Relaxed structures: Hf2ZrTiO8

A uniaxial stress strained Hf2ZrTiO8 along [001]. Positive strain is tensile. Indices refer to the conventional cell of the ordered crystal (Pm). The atoms and the rest of the lattice relaxed, so that the only stress is the imposed one.

Hf2ZrTiO8 (Pm), -1.2% uniaxial strain along [001], relaxed in PBEsol (VASP):
{"group": "Pm", "cell": {"a": 5.731, "b": 3.399, "c": 7.194, "beta": 109.69}, "sites": [["Hf", "1a", 0.5354, 0, 0.5517], ["Hf", "1b", 0.4707, 0.5, 0.9529], ["O", "1a", 0.1635, 0, 0.3383], ["O", "1a", 0.3924, 0, 0.0746], ["O", "1a", 0.6739, 0, 0.8563], ["O", "1a", 0.9117, 0, 0.584], ["O", "1b", 0.087, 0.5, 0.9361], ["O", "1b", 0.3408, 0.5, 0.6499], ["O", "1b", 0.5898, 0.5, 0.4153], ["O", "1b", 0.8309, 0.5, 0.1461], ["Ti", "1a", 0.0338, 0, 0.0503], ["Zr", "1b", 0.97, 0.5, 0.4445]]}

Hf2ZrTiO8 (Pm), -2.4% uniaxial strain along [001], relaxed in PBEsol (VASP):
{"group": "Pm", "cell": {"a": 5.766, "b": 3.408, "c": 7.106, "beta": 109.64}, "sites": [["Hf", "1a", 0.5341, 0, 0.5493], ["Hf", "1b", 0.4722, 0.5, 0.9558], ["O", "1a", 0.1629, 0, 0.3382], ["O", "1a", 0.3914, 0, 0.075], ["O", "1a", 0.6739, 0, 0.8563], ["O", "1a", 0.9101, 0, 0.5847], ["O", "1b", 0.0879, 0.5, 0.9352], ["O", "1b", 0.3413, 0.5, 0.6502], ["O", "1b", 0.5904, 0.5, 0.4137], ["O", "1b", 0.8319, 0.5, 0.1463], ["Ti", "1a", 0.0328, 0, 0.0481], ["Zr", "1b", 0.9712, 0.5, 0.4472]]}

Hf2ZrTiO8 (Pm), -3.6% uniaxial strain along [001], relaxed in PBEsol (VASP):
{"group": "Pm", "cell": {"a": 5.802, "b": 3.417, "c": 7.019, "beta": 109.63}, "sites": [["Hf", "1a", 0.5327, 0, 0.5468], ["Hf", "1b", 0.4738, 0.5, 0.9589], ["O", "1a", 0.1621, 0, 0.3382], ["O", "1a", 0.3903, 0, 0.0754], ["O", "1a", 0.6738, 0, 0.8564], ["O", "1a", 0.9084, 0, 0.5855], ["O", "1b", 0.0886, 0.5, 0.934], ["O", "1b", 0.342, 0.5, 0.6505], ["O", "1b", 0.5909, 0.5, 0.4119], ["O", "1b", 0.8331, 0.5, 0.1466], ["Ti", "1a", 0.0316, 0, 0.0457], ["Zr", "1b", 0.9726, 0.5, 0.4501]]}

Hf2ZrTiO8 (Pm), -3.6% uniaxial strain along [001], other dimensions held, relaxed in PBEsol (VASP):
{"group": "Pm", "cell": {"a": 5.674, "b": 3.392, "c": 7.019, "beta": 109.13}, "sites": [["Hf", "1a", 0.5328, 0, 0.5484], ["Hf", "1b", 0.4726, 0.5, 0.9573], ["O", "1a", 0.1609, 0, 0.3393], ["O", "1a", 0.3922, 0, 0.0807], ["O", "1a", 0.6713, 0, 0.8573], ["O", "1a", 0.9115, 0, 0.5897], ["O", "1b", 0.086, 0.5, 0.9284], ["O", "1b", 0.3436, 0.5, 0.6503], ["O", "1b", 0.5885, 0.5, 0.4081], ["O", "1b", 0.8364, 0.5, 0.1454], ["Ti", "1a", 0.0316, 0, 0.0468], ["Zr", "1b", 0.9724, 0.5, 0.4483]]}
